Relaxed structures: PtPdGe2

Films of PtPdGe2 with (010) faces were cut to different thicknesses. Each has the bulk's composition, and bare surfaces. Indices refer to the conventional cell of the ordered crystal (Pmc21). The in-plane lattice was held at the bulk's, and all atoms relaxed.

The (010) surface of PtPdGe2 (Pmc21), 6.1 Å film, relaxed in PBEsol (Quantum ESPRESSO):
8
Lattice="5.7126 0 0 0 3.6427 0 0 0 18.3804" pbc="T T F"
Pt 5.496 1.821 6.83
Ge 3.94 0 7.081
Ge 1.924 1.821 7.976
Pd 0.066 0 8.937
Pd 2.922 0 9.443
Ge 4.78 1.821 10.404
Ge 1.084 0 11.299
Pt 2.639 1.821 11.55

The (010) surface of PtPdGe2 (Pmc21), 18.4 Å film, relaxed in PBEsol (Quantum ESPRESSO):
24
Lattice="5.7126 0 0 0 3.6427 0 0 0 30.6699" pbc="T T F"
Pt 5.471 1.821 6.774
Ge 3.884 0 7.048
Ge 1.875 1.821 7.976
Pd 0.045 0 8.891
Pd 2.887 0 9.509
Ge 4.647 1.821 10.18
Ge 1.08 0 11.221
Pt 2.855 1.821 11.879
Pt 0.005 1.821 12.633
Ge 3.945 0 13.278
Ge 1.823 1.821 14.311
Pd 0.046 0 14.985
Pd 2.903 0 15.685
Ge 4.679 1.821 16.359
Ge 1.089 0 17.392
Pt 2.861 1.821 18.037
Pt 5.712 1.821 18.791
Ge 3.937 0 19.449
Ge 1.79 1.821 20.49
Pd 0.031 0 21.161
Pd 2.901 0 21.779
Ge 4.731 1.821 22.694
Ge 1.028 0 23.622
Pt 2.615 1.821 23.896
